Relaxed structures: In2Ga5P5As2

The amount of Se in In2Ga5P5As2 was varied, by putting it in place of one As atom (site 2 of 2) in cells of 42 and 28 atoms. In each cell the atoms and the lattice relaxed.

Se substituting for As (site 2 of 2) in In2Ga5P5As2 (R3m), 16.7% Se, relaxed in PBE:
42
Lattice="-6.0722 -3.5058 -0.0003 0.004 -7.0186 -0.0002 2.025 1.1691 23.1486" pbc="T T T"
Se -2.023 -5.848 0.806
As -4.047 -2.339 0.841
As 0 -2.338 0.841
Ga -4.052 -2.339 3.35
Ga -0.002 -2.341 3.35
Ga -2.028 -5.851 3.425
P -4.057 -4.672 4.064
P 0.006 -4.677 4.062
P -2.025 -1.18 4.065
In -4.051 -4.678 6.665
In -0.001 -4.681 6.664
In -2.027 -1.171 6.665
P -4.048 -7.018 7.608
P -2.025 -3.51 7.61
P -0.003 -0.001 7.61
Ga -4.046 -7.017 9.998
Ga -2.023 -3.509 9.999
Ga -0.001 0 9.999
As -2.022 -5.848 10.826
As -4.048 -2.337 10.827
As 0.001 -2.34 10.827
Ga -2.019 -5.847 13.321
Ga -4.046 -2.336 13.321
Ga 0.004 -2.338 13.321
P -4.044 -4.675 14.04
P 0.005 -4.678 14.042
P -2.021 -1.167 14.04
Ga -4.045 -4.676 16.429
Ga 0.005 -4.678 16.432
Ga -2.022 -1.167 16.429
P -4.042 -7.014 17.168
P -2.021 -3.507 17.166
P 0.002 0 17.166
In -4.03 -7.007 19.732
In -2.024 -3.5 19.73
In 0.006 -0.006 19.73
P -4.046 -9.347 20.708
P -2.004 -5.838 20.711
P 0.008 -2.345 20.708
Ga -2.097 -5.891 23.062
Ga -3.979 -2.379 23.061
Ga 0 -2.258 23.061

Se substituting for As (site 2 of 2) in In2Ga5P5As2 (R3m), 25% Se, relaxed in PBE:
28
Lattice="2.0263 3.5096 0 -4.0526 0 0 2.0263 -1.1699 46.4898" pbc="T T T"
Se -2.027 1.17 0.906
Ga -2.027 1.17 3.52
P -0.001 2.34 4.178
In -0.001 2.34 6.792
P -0.001 0 7.737
Ga 0 0 10.129
As -2.027 1.17 10.955
Ga -2.026 1.17 13.45
P 0 2.34 14.182
Ga 0 2.34 16.58
P 0 0 17.315
In 0 0 19.897
P -2.026 1.17 20.845
Ga -2.026 1.17 23.225
As 0 2.34 24.055
Ga 0 2.34 26.543
P 0 0 27.278
In 0 0 29.856
P 2.027 1.17 30.81
Ga 2.027 1.17 33.185
As 0 2.34 34.018
Ga 0 2.34 36.5
P 0 0 37.245
Ga 0 0 39.632
P 2.026 1.17 40.38
In 2.027 1.17 42.957
P 0 2.34 43.96
Ga 0 2.34 46.349
